Ga2PI (R3m)

Ga2PI was built from Ga2PCl (R3m; itself made from GaS by substitution) by replacing Cl by I.

We optimised the atoms and lattice with plane-wave rev-vdW-DF2 in VASP, keeping the symmetry. We then ran G0W0@PBEsol (VASP), rSCAN (GPAW) and the hybrid PBE0@PBE (GPAW) on the result.

Computing times, on virtual CPUs of a shared server
Method | k-points | One run
rev-vdW-DF2 (VASP) | 8×8×8 | not given
rSCAN (GPAW) | 8×8×8 | 9.1 min on 2 CPUs
PBE0@PBE (GPAW) | 5×5×5 | 6 min on 2 CPUs
G0W0@PBEsol (VASP) | 4×4×4 | not given
One run is the wall time to compute the 4-atom cell from scratch, at fixed geometry with those k-points, plus any analysis of its bands, orbitals and charges, which differs between methods.

A machine-learned potential finds that this structure, once disturbed, distorts and gains at least 60 meV per atom. The G0W0@PBEsol gap is rough, as its k-mesh is coarse. The PBE0@PBE k-mesh misses a band edge, which was reached by a step of 0.55 eV along the rev-vdW-DF2 bands. Spin-orbit coupling is left out of the properties listed below, though the crystal holds I. The formation energy's elemental references include the I2 molecule and orthorhombic P.

The crystal is trigonal (R3m). Its primitive cell in extended XYZ format, in Å:
4
Lattice="1.9743 3.4195 0 -1.9743 3.4195 0 0 -2.2797 8.3558" pbc="T T T"
P 0 4.559 2.224
I 0 0 5.529
Ga 0 4.559 7.317
Ga 0 0 1.642

Property | Method and value
Band gap (eV) | rev-vdW-DF2 gives 0.50, G0W0@PBEsol gives 0.87, rSCAN gives 0.65, PBE0@PBE gives 1.49
Formation energy (eV/atom) | rev-vdW-DF2 gives −0.242
Volume per atom (Å³) | rev-vdW-DF2 gives 28.21

In rev-vdW-DF2 the gap is indirect; the valence edge is mainly I p, Ga s and P p; the conduction edge is mainly Ga p and Ga s.